MgLuNO (P4/mmm)

This crystal was modelled from MgScNO (P4/mmm) by replacing Sc by Lu.

We optimised the atoms and lattice with plane-wave HSE06 in VASP, keeping the symmetry. For comparison we relaxed it with r2SCAN (VASP), the machine-learned potential MACE-MPA-0 and r2SCAN+rVV10 (VASP).

Computing times, on virtual CPUs of a shared Intel Xeon server
Method | k-points | One run
HSE06 (VASP) | 7×7×5 | 7.5 min on 16 CPUs
r2SCAN (VASP) | 10×10×7 | 97 s on 1 CPU
r2SCAN+rVV10 (VASP) | 10×10×7 | 1.9 min on 1 CPU
HSE12s (VASP) | 5×5×4 | 4.4 min on 4 CPUs
MACE-MPA-0 | n/a | under 1 s on 1 CPU
One run is the wall time to compute the 4-atom cell from scratch, at fixed geometry with those k-points, plus any analysis of its bands, orbitals and charges, which differs between methods. Semilocal runs correct the energies, forces and stresses of HSE06 (VASP) for a coarse k-mesh, and a single run's time leaves them out.

{"space_group": "P4/mmm (No. 123)", "abc_angstrom": [3.276, 3.276, 4.466], "angles": [90, 90, 90], "sites": [["N", "1b", 0, 0, 0.5], ["O", "1c", 0.5, 0.5, 0], ["Mg", "1a", 0, 0, 0], ["Lu", "1d", 0.5, 0.5, 0.5]]}

Lu has 4 N at 2.32 and 2 O at 2.23 Å; Mg has 2 N at 2.23 and 4 O at 2.32 Å.

At 0 K, PBEsol in the program VASP finds no imaginary vibration at the zone centre.

Property | HSE06 | r2SCAN | MACE-MPA-0 | r2SCAN+rVV10
Band gap (eV) | 2.14 | 1.32 | n/a | 1.27
Formation energy (eV/atom) | −2.250 | −2.423 | −2.303 | −2.486
Volume per atom (Å³) | 11.98 | 11.92 | 11.83 | 11.84
Bulk modulus (GPa) | n/a | n/a | 182 | n/a
Harmonic-mean electron mass (m_e) | n/a | 0.241 | n/a | 0.234
Harmonic-mean hole mass (m_e) | n/a | 0.30 | n/a | 0.30
Shear modulus (GPa) | n/a | n/a | 141 | n/a

In HSE06 the gap is direct; the valence edge is mainly N p; the conduction edge is mainly Lu d. Local-orbital PBEsol in the program SIESTA disagrees on the band gap, giving 0.69 eV. PBEsol in the program VASP disagrees on the band gap, giving 0.73 eV.